Orthorhombic HfZrCu3 from first principles

The starting structure is a calculated one from the Alexandria database (agm005894219).

Method
r2SCAN: meta-GGA DFT (our DFT code), gave the structure
HSE06: hybrid DFT (our DFT code), at the r2SCAN geometry
PBEsol: plane-wave DFT (our DFT code), relaxed for itself
PET-MAD-S 1.6: machine-learned potential, relaxed for itself

Computing times, on virtual CPUs of a shared AMD EPYC server
Method | k-points | One run
r2SCAN (our DFT code) | 10×7×10 | 83 s on 2 CPUs
r2SCAN (VASP) | 10×7×10 | not given
PBEsol (our DFT code) | 10×7×10 | 2 min on 1 CPU
r2SCAN+SOC (our DFT code) | 10×7×10 | 1.7 min on 6 CPUs
HSE06 (our DFT code) | 10×7×10 | 63 s on 16 CPUs
PET-MAD-S 1.6 | n/a | under 1 s on 1 CPU
One run is the wall time to compute the 10-atom cell from scratch, at fixed geometry with those k-points, plus any analysis of its bands, orbitals and charges, which differs between methods.

HSE06 tends to make a metal's bands too wide and its moments too large, so a GGA is often nearer to measurement. The density of states is a broadened average over interpolated bands, and can be 20% or more from the value at the Fermi level itself.

Structure
The crystal is orthorhombic (Cmcm). Its primitive cell in fractional coordinates:
a, b, c = 3.005, 4.201, 12.664 Å; α, β, γ = 90°, 83.19°, 90°
Cu 0.3256 0.75 0.3488
Cu 0.6744 0.25 0.6512
Cu 0.5239 0.75 0.9521
Cu 0.4761 0.25 0.0479
Cu 0.6203 0.75 0.7594
Cu 0.3797 0.25 0.2406
Zr 0.9265 0.75 0.1471
Zr 0.0735 0.25 0.8529
Hf 0.2105 0.75 0.579
Hf 0.7895 0.25 0.421

Properties
Property | r2SCAN | HSE06 | PBEsol | PET-MAD-S 1.6
Formation energy (eV/atom) | −0.129 | n/a | −0.145 | −0.142
Volume per atom (Å³) | 15.87 | n/a | 15.43 | 15.87
Bulk modulus (GPa) | n/a | n/a | 133 | 119
Density of states at E_F (states/eV per atom) | 0.69 | 0.52 | 0.65 | n/a
Shear modulus (GPa) | n/a | n/a | 48 | 40
Debye temperature from elasticity (K) | n/a | n/a | 296 | 271

It has no band gap in r2SCAN. It has none in HSE06 either.

Stability
At 0 K, PBEsol finds no imaginary vibration at the zone centre, though PET-MAD-S 1.6 finds it unstable, with imaginary vibration in a supercell of 80 atoms (down to 44i cm⁻¹).